Relaxed structures: WTi3Te8

In WTi3Te8, one Te atom in 32 (site 3 of 4) was replaced by As or Bi. All runs used one cell of 48 atoms, in which the atoms and the lattice relaxed.

WTi3Te8 (P-6m2), relaxed in rVV10:
{"group": "P-6m2", "cell": {"a": 3.759, "c": 27.424}, "sites": [["Te", "2g", 0, 0, 0.1845], ["Te", "2g", 0, 0, 0.3144], ["Te", "2h", "1/3", "2/3", 0.0649], ["Te", "2h", "1/3", "2/3", 0.4355], ["Ti", "1a", 0, 0, 0], ["Ti", "2h", "1/3", "2/3", 0.2494], ["W", "1b", 0, 0, 0.5]]}

As substituting for Te (site 3 of 4) in WTi3Te8 (P-6m2), 1 in 32, spin-polarized, relaxed in rVV10:
{"group": "P3m1", "cell": {"a": 7.512, "c": 27.742}, "sites": [["As", "1a", 0, 0, 0.2889], ["Te", "1a", 0, 0, 0.1922], ["Te", "1a", 0, 0, 0.6854], ["Te", "1a", 0, 0, 0.8145], ["Te", "1c", "2/3", "1/3", 0.0653], ["Te", "1c", "2/3", "1/3", 0.4365], ["Te", "1c", "2/3", "1/3", 0.564], ["Te", "1c", "2/3", "1/3", 0.9364], ["Te", "3d", 0.0001, 0.5, 0.6853], ["Te", "3d", 0.1659, 0.3317, 0.0654], ["Te", "3d", 0.1661, 0.3323, 0.4364], ["Te", "3d", 0.1669, 0.3337, 0.5641], ["Te", "3d", 0.1671, 0.3341, 0.9362], ["Te", "3d", 0.5001, 0.0002, 0.8145], ["Te", "3d", 0.5009, 0.0019, 0.1846], ["Te", "3d", 0.501, 0.002, 0.3169], ["Ti", "1a", 0, 0, 0.0004], ["Ti", "1c", "2/3", "1/3", 0.2505], ["Ti", "1c", "2/3", "1/3", 0.7503], ["Ti", "3d", 0.1666, 0.3333, 0.75], ["Ti", "3d", 0.1812, 0.3625, 0.2507], ["Ti", "3d", 0.5, 0.0001, 0.0007], ["W", "1a", 0, 0, 0.5005], ["W", "3d", 0.0002, 0.5001, 0.5002]]}
